Ag2Sb2MnSe6 (C2/c)

Ag2Sb2MnSe6 was derived from Ag2Sb2MnS6 (C2/m) by replacing S by Se, then rearranging the Mn and Sb atoms into a pattern of space group C2/c.

Method
Our DFT code relaxed the cell in r2SCAN, with our DFT code's soft PAW datasets, plane waves to 500 eV, Gaussian smearing of 0.1 eV. That geometry also served for the hybrid HSE06 (our DFT code).

Computing times, on virtual CPUs of a shared AMD EPYC server
Method | k-points | One run
r2SCAN (our DFT code) | 5×4×4 | 2.2 min on 6 CPUs
r2SCAN (VASP) | 5×4×4 | not given
r2SCAN+rVV10 (our DFT code) | 5×4×4 | 98 s on 6 CPUs
HSE06 (our DFT code) | 5×4×4 | 2.7 min on 16 CPUs
PBEsol+DMFT (w2dynamics) | 6×4×4 | not given
One run is the wall time to compute the 22-atom cell from scratch, at fixed geometry with those k-points, plus any analysis of its bands, orbitals and charges, which differs between methods. DMFT's k-points and times are for primitive cells, which can have fewer atoms, and one run covers its bands and all the iterations of its loop.

r2SCAN tends to overstate a metal's moments. The formation energy's elemental references include antiferromagnetic fcc Mn. HSE06 tends to make a metal's bands too wide and its moments too large, so a GGA is often nearer to measurement. The density of states is a broadened average over interpolated bands, and can be 20% or more from the value at the Fermi level itself. Bulk Ag2Sb2MnSe6 (C2/c order) was computed with parallel spins. At its relaxed geometry under PBEsol, one antiparallel start ends about 45 meV per magnetic atom higher, and no other order was tried. That test may not hold for r2SCAN, which finds much larger moments. The k-mesh alone can make changes of about 3% in the density of states, so its trend here is hardly resolved.

Structure
The crystal is monoclinic, C2/c (No. 15), with a = 13.361 Å, b = 11.793 Å, c = 6.807 Å, β = 100.7°. Its sites are Se 8f (0.3810, 0.2320, 0.361), 8f (0.1295, 0.0777, 0.130), 8f (0.1151, 0.4272, 0.134); Sb 4e (0, 0.2624, 1/4), 4e (0, 0.0852, 3/4); Ag 8f (0.2456, 0.0937, 0.516); Mn 4e (0, 0.5785, 1/4).

Properties
Property | Method and value
Formation energy (eV/atom) | r2SCAN gives −0.328
Spin moment per atom (μB) | r2SCAN gives 0.36, HSE06 gives 0.38
Volume per atom (Å³) | r2SCAN gives 23.96
Density of states within 0.4 eV of E_F (states/eV per atom) | r2SCAN gives 0.38, HSE06 gives 0.33

It has no band gap in r2SCAN. It has none in HSE06 either. Dynamical mean-field theory (PBEsol+DMFT in w2dynamics; U = 6 eV and J = 0.76 eV on Mn d; a static U of 2 eV on Sb p and 3 eV on Se p) describes the paramagnet at 600 K. Such results depend on U and J, and some true Mott insulators stay metals. The paramagnet is a metal whose carriers scatter off the localised d electrons of Mn, so no mass enhancement is given. It has unscreened d moments of up to 4.2 μB.

Stability
At 0 K, the machine-learned potential MACE-MPA-0 finds no imaginary vibration in a supercell of 44 atoms. In r2SCAN another ordering, of space group C2/m, lies 6 meV/atom lower.